Relaxed structures from a DFT study of Sn on Se's site in WSe2 (P63/mmc)

They can include metastable forms and reference structures, such as a clean host or a free molecule. Learned potentials proposed many of the starting structures, and made any amorphous part.

A periodic cell (Se35SnW18, charge +2), relaxed in HSE06:
54
Lattice="9.9001 0 0 4.95 8.5737 0 0 0 13.1509" pbc="T T T"
Se 1.65 0.955 1.629
Se 4.948 0.954 1.626
Se 8.243 0.954 1.634
Se 3.304 3.817 1.618
Se 6.591 3.813 1.617
Se 9.899 3.816 1.628
Se 4.946 6.667 1.616
Se 8.25 6.673 1.623
Se 11.546 6.674 1.626
W 3.302 1.915 3.271
W 6.58 1.917 3.275
W 9.893 1.903 3.272
W 4.943 4.763 3.275
W 8.229 4.764 3.268
W 11.557 4.763 3.271
W 6.587 7.605 3.269
W 9.892 7.62 3.282
W 13.2 7.604 3.274
Se 1.665 0.943 4.903
Se 8.232 0.946 4.907
Se 4.945 0.959 4.93
Se 3.305 3.818 4.93
Se 6.592 3.821 4.93
Se 9.895 3.831 4.9
Se 4.951 6.663 4.932
Se 8.243 6.669 4.926
Se 11.55 6.669 4.928
Sn 9.88 1.888 7.333
Se 9.9 7.612 8.218
Se 3.228 1.899 8.259
Se 6.668 1.914 8.253
Se 8.276 4.7 8.255
Se 11.514 4.693 8.259
Se 4.951 4.756 8.281
Se 6.563 7.661 8.256
Se 13.247 7.662 8.254
W 4.958 0.952 9.87
W 8.372 1.015 9.946
W 3.267 3.787 9.914
W 6.646 3.794 9.911
W 4.961 6.706 9.909
W 8.26 6.667 9.881
W 11.556 6.665 9.873
W 1.58 0.976 9.972
W 9.891 3.752 9.984
Se 6.621 1.871 11.543
Se 4.957 4.762 11.535
Se 9.909 7.62 11.517
Se 13.185 7.644 11.544
Se 3.302 1.878 11.562
Se 8.268 4.778 11.583
Se 11.54 4.773 11.573
Se 6.629 7.627 11.573
Se 9.91 1.908 11.681

A periodic cell (Se35SnW18, charge +1, net moment 1 μB), relaxed in HSE06:
54
Lattice="9.9001 0 0 4.95 8.5737 0 0 0 13.1509" pbc="T T T"
Se 1.648 0.956 1.629
Se 4.948 0.955 1.627
Se 8.246 0.955 1.632
Se 3.3 3.813 1.621
Se 6.593 3.81 1.621
Se 9.897 3.814 1.625
Se 4.945 6.667 1.621
Se 8.248 6.674 1.624
Se 11.547 6.674 1.625
W 3.298 1.908 3.274
W 6.587 1.909 3.276
W 9.893 1.905 3.277
W 4.943 4.76 3.274
W 8.234 4.763 3.268
W 11.55 4.764 3.27
W 6.588 7.611 3.271
W 9.892 7.62 3.28
W 13.196 7.61 3.275
Se 1.655 0.947 4.913
Se 8.242 0.95 4.918
Se 4.947 0.956 4.93
Se 3.301 3.816 4.928
Se 6.595 3.817 4.929
Se 9.896 3.828 4.907
Se 4.948 6.663 4.929
Se 8.244 6.669 4.925
Se 11.549 6.669 4.927
Sn 9.901 1.922 7.567
Se 8.26 4.744 8.239
Se 11.515 4.728 8.244
Se 6.572 7.62 8.238
Se 9.902 7.618 8.225
Se 13.251 7.636 8.244
Se 3.224 1.884 8.251
Se 6.685 1.91 8.256
Se 4.95 4.754 8.263
W 1.561 0.918 9.948
W 4.961 0.956 9.869
W 8.396 0.972 9.936
W 3.273 3.794 9.891
W 6.639 3.814 9.899
W 4.967 6.687 9.908
W 8.252 6.672 9.888
W 11.562 6.673 9.879
W 9.873 3.806 9.954
Se 3.292 1.881 11.532
Se 6.63 1.88 11.524
Se 4.949 4.747 11.531
Se 9.912 7.632 11.519
Se 13.191 7.633 11.548
Se 9.916 1.925 11.64
Se 8.248 4.781 11.58
Se 11.551 4.775 11.557
Se 6.619 7.615 11.577

A periodic cell (Se35SnW18, net moment 2 μB), relaxed in HSE06:
54
Lattice="9.9001 0 0 4.95 8.5737 0 0 0 13.1509" pbc="T T T"
Se 4.952 0.949 1.615
Se 1.651 0.953 1.618
Se 8.254 0.953 1.62
Se 3.305 3.81 1.613
Se 6.602 3.808 1.612
Se 9.904 3.806 1.617
Se 4.952 6.667 1.612
Se 8.253 6.667 1.616
Se 11.551 6.668 1.615
W 3.301 1.902 3.265
W 6.593 1.902 3.264
W 9.899 1.899 3.273
W 4.95 4.759 3.263
W 8.245 4.757 3.263
W 11.552 4.758 3.264
W 6.596 7.612 3.263
W 9.898 7.614 3.269
W 13.2 7.61 3.264
Se 1.659 0.947 4.915
Se 8.246 0.947 4.916
Se 4.952 0.951 4.92
Se 3.308 3.812 4.918
Se 6.6 3.811 4.918
Se 9.903 3.813 4.912
Se 4.954 6.663 4.919
Se 8.251 6.665 4.917
Se 11.554 6.666 4.918
Sn 9.895 1.896 7.69
Se 3.261 1.896 8.245
Se 6.634 1.905 8.241
Se 8.26 4.734 8.248
Se 11.526 4.728 8.246
Se 6.583 7.637 8.248
Se 9.897 7.614 8.241
Se 13.219 7.644 8.243
Se 4.949 4.76 8.263
W 1.621 0.958 9.93
W 4.957 0.958 9.885
W 8.301 0.98 9.924
W 3.283 3.799 9.895
W 6.625 3.8 9.897
W 9.893 3.785 9.934
W 4.954 6.693 9.897
W 8.251 6.666 9.894
W 11.559 6.667 9.887
Se 3.302 1.894 11.55
Se 6.603 1.891 11.549
Se 4.95 4.761 11.528
Se 9.903 7.619 11.528
Se 13.191 7.625 11.55
Se 9.903 1.903 11.59
Se 8.25 4.766 11.562
Se 11.546 4.764 11.553
Se 6.607 7.616 11.56

A periodic cell (Se35SnW18, charge -1, net moment 1 μB), relaxed in HSE06:
54
Lattice="9.9001 0 0 4.95 8.5737 0 0 0 13.1509" pbc="T T T"
Se 4.952 0.95 1.628
Se 1.65 0.955 1.628
Se 8.255 0.954 1.63
Se 3.304 3.81 1.629
Se 6.605 3.808 1.625
Se 9.905 3.805 1.628
Se 4.953 6.669 1.625
Se 8.252 6.666 1.628
Se 11.552 6.668 1.627
W 3.299 1.899 3.279
W 6.595 1.9 3.277
W 9.899 1.899 3.288
W 4.952 4.76 3.275
W 8.249 4.755 3.277
W 11.549 4.757 3.279
W 6.598 7.616 3.277
W 9.898 7.615 3.281
W 13.198 7.613 3.277
Se 4.953 0.95 4.934
Se 8.249 0.949 4.938
Se 1.653 0.95 4.938
Se 3.309 3.812 4.931
Se 6.601 3.81 4.931
Se 9.903 3.807 4.935
Se 4.954 6.665 4.932
Se 8.253 6.666 4.931
Se 11.554 6.667 4.932
Sn 9.878 1.883 7.778
Se 3.284 1.912 8.22
Se 6.603 1.891 8.211
Se 8.271 4.727 8.248
Se 11.549 4.734 8.225
Se 4.953 4.762 8.244
Se 9.894 7.612 8.241
Se 13.19 7.634 8.217
Se 6.588 7.653 8.246
W 1.666 1.004 9.906
W 4.954 0.962 9.881
W 8.244 0.959 9.885
W 3.295 3.803 9.883
W 6.609 3.782 9.876
W 9.946 3.788 9.909
W 4.935 6.69 9.874
W 8.249 6.664 9.884
W 11.56 6.661 9.881
Se 3.314 1.907 11.55
Se 6.592 1.897 11.539
Se 9.891 1.892 11.531
Se 8.254 4.748 11.528
Se 4.956 4.766 11.511
Se 11.561 4.763 11.547
Se 6.593 7.627 11.525
Se 9.895 7.612 11.519
Se 13.192 7.616 11.534

A periodic cell (Se35SnW18, charge -2), relaxed in HSE06:
54
Lattice="9.9001 0 0 4.95 8.5737 0 0 0 13.1509" pbc="T T T"
Se 1.646 0.956 1.634
Se 4.953 0.951 1.634
Se 8.258 0.956 1.636
Se 3.302 3.806 1.635
Se 6.606 3.805 1.632
Se 9.904 3.803 1.633
Se 4.951 6.671 1.633
Se 8.249 6.665 1.636
Se 11.553 6.667 1.633
W 3.296 1.895 3.288
W 6.599 1.897 3.287
W 9.899 1.901 3.3
W 4.952 4.76 3.279
W 8.252 4.751 3.285
W 11.546 4.756 3.287
W 6.595 7.621 3.285
W 9.899 7.615 3.288
W 13.197 7.617 3.285
Se 4.953 0.947 4.944
Se 3.309 3.811 4.937
Se 6.599 3.809 4.939
Se 4.951 6.665 4.94
Se 8.252 6.666 4.937
Se 11.553 6.667 4.941
Se 1.647 0.954 4.96
Se 8.256 0.952 4.962
Se 9.904 3.802 4.957
Sn 9.903 1.905 7.846
Se 3.286 1.898 8.216
Se 6.612 1.901 8.212
Se 4.947 4.757 8.217
Se 8.25 4.753 8.231
Se 11.541 4.75 8.22
Se 6.594 7.618 8.228
Se 9.899 7.617 8.239
Se 13.204 7.626 8.216
W 1.665 0.945 9.875
W 4.959 0.963 9.877
W 8.254 0.955 9.871
W 3.31 3.812 9.866
W 6.592 3.811 9.868
W 9.904 3.827 9.878
W 4.95 6.657 9.869
W 8.25 6.668 9.884
W 11.564 6.669 9.879
Se 3.303 1.907 11.52
Se 6.601 1.908 11.522
Se 9.903 1.903 11.485
Se 4.945 4.754 11.523
Se 8.234 4.756 11.522
Se 11.56 4.759 11.521
Se 6.587 7.607 11.522
Se 9.904 7.621 11.519
Se 13.208 7.614 11.523

A periodic cell (Se35SnW18), relaxed in HSE06:
54
Lattice="9.9001 0 0 4.95 8.5737 0 0 0 13.1509" pbc="T T T"
Se 4.951 0.949 1.618
Se 1.653 0.954 1.619
Se 8.253 0.954 1.621
Se 3.305 3.814 1.619
Se 6.605 3.812 1.615
Se 9.905 3.806 1.622
Se 4.954 6.67 1.615
Se 8.254 6.666 1.618
Se 11.551 6.668 1.62
W 3.302 1.904 3.267
W 6.592 1.904 3.264
W 9.9 1.896 3.275
W 4.952 4.762 3.266
W 8.247 4.757 3.269
W 11.553 4.758 3.271
W 6.599 7.613 3.266
W 9.898 7.615 3.273
W 13.199 7.611 3.267
Se 1.661 0.949 4.917
Se 8.242 0.948 4.915
Se 4.953 0.953 4.921
Se 3.311 3.813 4.921
Se 6.6 3.812 4.921
Se 9.903 3.805 4.917
Se 4.955 6.667 4.921
Se 8.253 6.667 4.922
Se 11.555 6.669 4.922
Sn 9.859 1.844 7.698
Se 3.294 1.924 8.23
Se 6.59 1.895 8.216
Se 11.557 4.711 8.234
Se 9.889 7.607 8.24
Se 13.182 7.653 8.228
Se 8.285 4.691 8.267
Se 4.955 4.769 8.266
Se 6.577 7.695 8.265
W 4.954 0.957 9.892
W 8.232 0.989 9.904
W 1.675 1.069 9.939
W 9.983 3.718 9.934
W 3.288 3.796 9.905
W 6.612 3.764 9.891
W 4.925 6.712 9.881
W 8.249 6.662 9.884
W 11.553 6.655 9.882
Se 8.279 4.739 11.527
Se 4.963 4.78 11.518
Se 6.6 7.645 11.529
Se 9.887 7.598 11.523
Se 13.178 7.622 11.54
Se 3.327 1.903 11.583
Se 6.582 1.893 11.564
Se 9.884 1.875 11.588
Se 11.548 4.762 11.563

A periodic cell (Se35SnW18, charge +2), relaxed in DD-RSH-CAM:
54
Lattice="9.9001 0 0 4.95 8.5737 0 0 0 13.1509" pbc="T T T"
Se 1.651 0.954 1.624
Se 4.95 0.954 1.623
Se 8.243 0.954 1.631
Se 3.304 3.817 1.615
Se 6.59 3.811 1.615
Se 9.899 3.818 1.622
Se 4.944 6.666 1.614
Se 8.251 6.674 1.62
Se 11.546 6.676 1.624
W 3.303 1.913 3.272
W 6.58 1.916 3.278
W 9.893 1.904 3.273
W 4.943 4.762 3.277
W 8.229 4.764 3.268
W 11.556 4.763 3.271
W 6.587 7.605 3.269
W 9.892 7.62 3.285
W 13.199 7.604 3.277
Se 1.666 0.943 4.906
Se 8.236 0.949 4.914
Se 4.944 0.959 4.939
Se 3.304 3.817 4.937
Se 6.593 3.821 4.938
Se 9.895 3.832 4.902
Se 4.951 6.664 4.94
Se 8.243 6.669 4.934
Se 11.55 6.67 4.936
Sn 9.887 1.892 7.36
Se 3.228 1.895 8.248
Se 6.667 1.912 8.241
Se 8.274 4.701 8.247
Se 9.9 7.612 8.211
Se 6.563 7.656 8.247
Se 13.246 7.661 8.243
Se 11.51 4.694 8.251
Se 4.95 4.753 8.273
W 4.958 0.952 9.867
W 8.376 1.018 9.942
W 3.264 3.784 9.909
W 6.647 3.79 9.907
W 4.96 6.707 9.904
W 8.257 6.665 9.879
W 11.558 6.665 9.871
W 1.583 0.971 9.97
W 9.888 3.763 9.99
Se 6.623 1.871 11.546
Se 4.955 4.76 11.534
Se 9.909 7.621 11.518
Se 13.186 7.646 11.546
Se 3.301 1.877 11.566
Se 8.264 4.779 11.59
Se 11.544 4.775 11.579
Se 6.628 7.627 11.576
Se 9.912 1.909 11.683

A periodic cell (Se35SnW18, charge +1, net moment 1 μB), relaxed in DD-RSH-CAM:
54
Lattice="9.9001 0 0 4.95 8.5737 0 0 0 13.1509" pbc="T T T"
Se 1.648 0.956 1.624
Se 4.948 0.955 1.623
Se 8.247 0.955 1.627
Se 3.3 3.813 1.617
Se 6.594 3.81 1.617
Se 9.898 3.814 1.621
Se 4.945 6.667 1.617
Se 8.248 6.674 1.62
Se 11.547 6.675 1.621
W 3.298 1.908 3.274
W 6.586 1.909 3.276
W 9.893 1.904 3.276
W 4.943 4.76 3.274
W 8.234 4.763 3.268
W 11.55 4.763 3.27
W 6.588 7.61 3.27
W 9.892 7.62 3.28
W 13.196 7.61 3.275
Se 1.655 0.948 4.916
Se 8.242 0.95 4.921
Se 4.947 0.957 4.935
Se 3.301 3.817 4.932
Se 6.595 3.818 4.933
Se 9.896 3.828 4.91
Se 4.949 6.663 4.933
Se 8.245 6.669 4.929
Se 11.549 6.669 4.931
Sn 9.901 1.922 7.561
Se 3.225 1.883 8.248
Se 8.26 4.744 8.235
Se 11.515 4.727 8.241
Se 6.572 7.619 8.233
Se 9.901 7.618 8.222
Se 13.25 7.636 8.241
Se 6.684 1.91 8.253
Se 4.95 4.754 8.26
W 1.561 0.917 9.947
W 4.961 0.956 9.87
W 8.396 0.973 9.935
W 3.272 3.793 9.891
W 6.64 3.814 9.899
W 4.968 6.688 9.908
W 8.251 6.671 9.888
W 11.562 6.673 9.88
W 9.872 3.807 9.955
Se 3.291 1.88 11.536
Se 6.63 1.879 11.528
Se 4.949 4.747 11.535
Se 9.911 7.631 11.523
Se 9.915 1.925 11.644
Se 8.248 4.781 11.585
Se 11.55 4.774 11.561
Se 6.618 7.615 11.582
Se 13.191 7.634 11.552

A periodic cell (Se35SnW18, net moment 2 μB), relaxed in DD-RSH-CAM:
54
Lattice="9.9001 0 0 4.95 8.5737 0 0 0 13.1509" pbc="T T T"
Se 4.953 0.949 1.612
Se 1.652 0.953 1.614
Se 8.254 0.953 1.616
Se 3.305 3.81 1.61
Se 6.602 3.808 1.609
Se 9.904 3.807 1.613
Se 4.952 6.666 1.609
Se 8.254 6.668 1.611
Se 11.552 6.668 1.612
W 3.302 1.902 3.264
W 6.593 1.903 3.264
W 9.899 1.899 3.272
W 4.95 4.758 3.264
W 8.244 4.757 3.262
W 11.553 4.758 3.264
W 6.597 7.61 3.262
W 9.898 7.614 3.27
W 13.2 7.609 3.264
Se 1.661 0.946 4.914
Se 8.245 0.946 4.916
Se 4.953 0.952 4.924
Se 3.308 3.812 4.923
Se 6.6 3.811 4.923
Se 9.903 3.816 4.912
Se 4.954 6.663 4.923
Se 8.252 6.665 4.921
Se 11.555 6.666 4.923
Sn 9.894 1.897 7.68
Se 3.262 1.897 8.239
Se 6.634 1.905 8.236
Se 8.259 4.734 8.244
Se 11.527 4.729 8.241
Se 6.582 7.637 8.243
Se 9.896 7.614 8.234
Se 13.218 7.643 8.238
Se 4.949 4.76 8.256
W 1.629 0.956 9.939
W 4.957 0.957 9.884
W 8.294 0.976 9.932
W 3.284 3.799 9.894
W 6.621 3.799 9.897
W 9.895 3.792 9.942
W 4.952 6.69 9.897
W 8.252 6.667 9.893
W 11.557 6.668 9.886
Se 4.949 4.76 11.531
Se 9.902 7.618 11.53
Se 3.306 1.896 11.556
Se 6.599 1.893 11.554
Se 9.903 1.903 11.594
Se 8.246 4.766 11.567
Se 11.551 4.767 11.559
Se 6.605 7.612 11.566
Se 13.192 7.62 11.555

A periodic cell (Se35SnW18, charge -1, net moment 1 μB), relaxed in DD-RSH-CAM:
54
Lattice="9.9001 0 0 4.95 8.5737 0 0 0 13.1509" pbc="T T T"
Se 4.952 0.95 1.621
Se 1.65 0.955 1.622
Se 8.255 0.954 1.623
Se 3.305 3.811 1.622
Se 6.605 3.809 1.619
Se 9.905 3.806 1.622
Se 4.954 6.669 1.618
Se 8.252 6.667 1.621
Se 11.552 6.668 1.62
W 3.3 1.9 3.276
W 6.595 1.901 3.273
W 9.898 1.899 3.284
W 4.952 4.76 3.273
W 8.248 4.756 3.274
W 11.551 4.758 3.275
W 6.598 7.615 3.274
W 9.899 7.615 3.279
W 13.199 7.612 3.273
Se 1.656 0.949 4.934
Se 8.247 0.947 4.934
Se 4.953 0.951 4.934
Se 3.31 3.812 4.932
Se 6.601 3.811 4.933
Se 9.904 3.81 4.932
Se 4.954 6.665 4.933
Se 8.253 6.666 4.932
Se 11.555 6.667 4.933
Sn 9.874 1.878 7.77
Se 3.283 1.913 8.221
Se 6.601 1.891 8.211
Se 8.272 4.727 8.245
Se 11.55 4.732 8.226
Se 4.954 4.763 8.241
Se 9.893 7.611 8.237
Se 13.189 7.631 8.216
Se 6.588 7.654 8.243
W 1.667 1.003 9.915
W 4.952 0.96 9.883
W 8.237 0.956 9.895
W 3.302 3.805 9.887
W 6.61 3.782 9.879
W 9.945 3.791 9.918
W 4.936 6.691 9.877
W 8.25 6.666 9.886
W 11.558 6.662 9.883
Se 6.587 1.899 11.547
Se 9.89 1.893 11.541
Se 4.959 4.767 11.518
Se 8.251 4.75 11.537
Se 6.593 7.624 11.534
Se 9.894 7.612 11.525
Se 13.192 7.61 11.542
Se 3.315 1.909 11.556
Se 11.564 4.764 11.554

A periodic cell (Se35SnW18, charge -2), relaxed in DD-RSH-CAM:
54
Lattice="9.9001 0 0 4.95 8.5737 0 0 0 13.1509" pbc="T T T"
Se 1.647 0.956 1.629
Se 4.953 0.951 1.628
Se 8.258 0.955 1.63
Se 3.302 3.807 1.629
Se 6.605 3.806 1.627
Se 9.904 3.804 1.627
Se 4.952 6.67 1.626
Se 8.25 6.665 1.63
Se 11.553 6.667 1.627
W 3.297 1.896 3.285
W 6.598 1.898 3.284
W 9.899 1.901 3.296
W 4.952 4.76 3.278
W 8.251 4.752 3.283
W 11.547 4.756 3.284
W 6.595 7.619 3.283
W 9.899 7.615 3.285
W 13.198 7.615 3.282
Se 4.954 0.949 4.944
Se 3.309 3.811 4.939
Se 6.6 3.81 4.941
Se 4.952 6.664 4.942
Se 8.253 6.666 4.939
Se 11.553 6.667 4.942
Se 1.649 0.952 4.956
Se 8.254 0.951 4.957
Se 9.904 3.805 4.953
Sn 9.901 1.905 7.842
Se 3.287 1.897 8.214
Se 6.61 1.9 8.21
Se 4.947 4.757 8.218
Se 8.25 4.755 8.228
Se 11.541 4.752 8.218
Se 6.596 7.618 8.226
Se 9.899 7.616 8.237
Se 13.202 7.625 8.214
W 1.67 0.942 9.883
W 4.958 0.962 9.878
W 8.247 0.95 9.879
W 3.308 3.811 9.869
W 6.595 3.81 9.871
W 9.904 3.833 9.885
W 4.951 6.661 9.872
W 8.251 6.669 9.886
W 11.562 6.669 9.881
Se 3.306 1.908 11.528
Se 6.596 1.909 11.531
Se 9.902 1.902 11.49
Se 4.945 4.754 11.524
Se 8.232 4.757 11.53
Se 11.563 4.761 11.529
Se 6.588 7.604 11.53
Se 9.904 7.62 11.524
Se 13.207 7.61 11.532

A periodic cell (Se35SnW18), relaxed in DD-RSH-CAM:
54
Lattice="9.9001 0 0 4.95 8.5737 0 0 0 13.1509" pbc="T T T"
Se 4.952 0.949 1.613
Se 1.654 0.954 1.615
Se 8.253 0.953 1.617
Se 3.307 3.815 1.614
Se 6.604 3.813 1.61
Se 9.905 3.807 1.618
Se 4.955 6.669 1.61
Se 8.255 6.667 1.614
Se 11.551 6.668 1.615
W 3.303 1.904 3.265
W 6.591 1.905 3.263
W 9.899 1.897 3.273
W 4.952 4.762 3.267
W 8.246 4.758 3.267
W 11.554 4.758 3.269
W 6.599 7.612 3.265
W 9.898 7.614 3.273
W 13.199 7.609 3.264
Se 1.663 0.947 4.916
Se 8.24 0.946 4.912
Se 4.953 0.953 4.925
Se 3.311 3.814 4.925
Se 6.601 3.812 4.925
Se 9.904 3.81 4.917
Se 4.955 6.667 4.926
Se 8.253 6.667 4.926
Se 11.556 6.668 4.926
Sn 9.852 1.842 7.68
Se 3.289 1.926 8.23
Se 6.59 1.895 8.213
Se 11.556 4.708 8.234
Se 9.889 7.607 8.234
Se 13.183 7.65 8.223
Se 8.287 4.69 8.263
Se 4.955 4.769 8.261
Se 6.577 7.696 8.259
W 4.952 0.958 9.891
W 8.227 0.985 9.91
W 1.673 1.069 9.947
W 9.985 3.718 9.943
W 3.291 3.799 9.908
W 6.614 3.765 9.892
W 4.928 6.713 9.882
W 8.251 6.664 9.884
W 11.553 6.655 9.882
Se 8.277 4.74 11.535
Se 4.965 4.781 11.523
Se 6.6 7.643 11.537
Se 9.888 7.599 11.526
Se 13.18 7.617 11.546
Se 3.325 1.903 11.587
Se 6.579 1.895 11.568
Se 9.881 1.874 11.599
Se 11.549 4.763 11.569

A periodic cell (Se35SnW18, charge -1, net moment 1 μB), relaxed in HSE06:
54
Lattice="9.9001 0 0 4.95 8.5737 0 0 0 13.1509" pbc="T T T"
Se 1.651 0.961 1.627
Se 4.954 0.957 1.625
Se 8.257 0.961 1.626
Se 3.305 3.817 1.625
Se 6.604 3.815 1.624
Se 9.905 3.813 1.626
Se 4.953 6.675 1.623
Se 8.254 6.673 1.625
Se 11.553 6.674 1.624
W 3.296 1.906 3.275
W 6.593 1.905 3.274
W 9.893 1.904 3.285
W 4.947 4.765 3.274
W 8.244 4.761 3.274
W 11.547 4.762 3.275
W 6.594 7.619 3.273
W 9.895 7.62 3.278
W 13.195 7.619 3.273
Se 1.658 0.955 4.928
Se 4.954 0.958 4.929
Se 8.249 0.954 4.932
Se 3.308 3.818 4.928
Se 6.601 3.817 4.928
Se 9.904 3.816 4.929
Se 4.953 6.672 4.929
Se 8.254 6.672 4.927
Se 11.556 6.673 4.93
Sn 9.931 1.885 7.781
Se 3.294 1.892 8.222
Se 6.615 1.922 8.222
Se 8.236 4.746 8.234
Se 11.519 4.731 8.24
Se 4.941 4.766 8.239
Se 6.605 7.626 8.232
Se 9.904 7.618 8.239
Se 13.216 7.666 8.241
W 1.683 0.944 9.901
W 4.968 0.964 9.885
W 8.26 1.026 9.908
W 3.301 3.795 9.878
W 6.605 3.813 9.889
W 9.858 3.798 9.913
W 4.971 6.684 9.88
W 8.261 6.667 9.887
W 11.569 6.673 9.878
Se 3.314 1.904 11.54
Se 9.915 1.899 11.54
Se 4.937 4.768 11.522
Se 11.545 4.757 11.526
Se 6.6 7.604 11.541
Se 9.91 7.618 11.522
Se 13.205 7.635 11.525
Se 6.59 1.912 11.551
Se 8.235 4.769 11.552

A periodic cell (Se35SnW18, charge -1, net moment 1 μB), relaxed in DD-RSH-CAM:
54
Lattice="9.9001 0 0 4.95 8.5737 0 0 0 13.1509" pbc="T T T"
Se 1.652 0.961 1.621
Se 4.954 0.957 1.62
Se 8.257 0.961 1.621
Se 3.305 3.817 1.62
Se 6.604 3.815 1.619
Se 9.905 3.813 1.621
Se 4.954 6.675 1.618
Se 8.254 6.673 1.62
Se 11.553 6.675 1.619
W 3.296 1.906 3.272
W 6.593 1.905 3.272
W 9.893 1.904 3.282
W 4.947 4.766 3.271
W 8.244 4.761 3.271
W 11.547 4.762 3.273
W 6.594 7.619 3.271
W 9.895 7.619 3.277
W 13.195 7.619 3.27
Se 1.658 0.955 4.929
Se 4.955 0.958 4.93
Se 8.25 0.954 4.933
Se 3.309 3.818 4.929
Se 6.601 3.817 4.929
Se 9.905 3.816 4.93
Se 4.954 6.672 4.93
Se 8.254 6.672 4.927
Se 11.556 6.673 4.93
Sn 9.932 1.886 7.773
Se 3.292 1.89 8.222
Se 6.616 1.923 8.222
Se 8.236 4.746 8.234
Se 11.518 4.73 8.241
Se 4.941 4.765 8.24
Se 6.604 7.626 8.232
Se 9.903 7.618 8.24
Se 13.216 7.667 8.241
W 1.683 0.942 9.905
W 4.968 0.965 9.887
W 8.262 1.025 9.911
W 3.301 3.795 9.88
W 6.606 3.814 9.891
W 9.858 3.8 9.916
W 4.971 6.684 9.882
W 8.26 6.667 9.889
W 11.569 6.673 9.88
Se 3.314 1.903 11.545
Se 9.915 1.899 11.543
Se 4.936 4.768 11.527
Se 11.545 4.757 11.531
Se 6.6 7.604 11.547
Se 9.909 7.617 11.526
Se 13.204 7.635 11.531
Se 6.59 1.912 11.556
Se 8.234 4.769 11.557
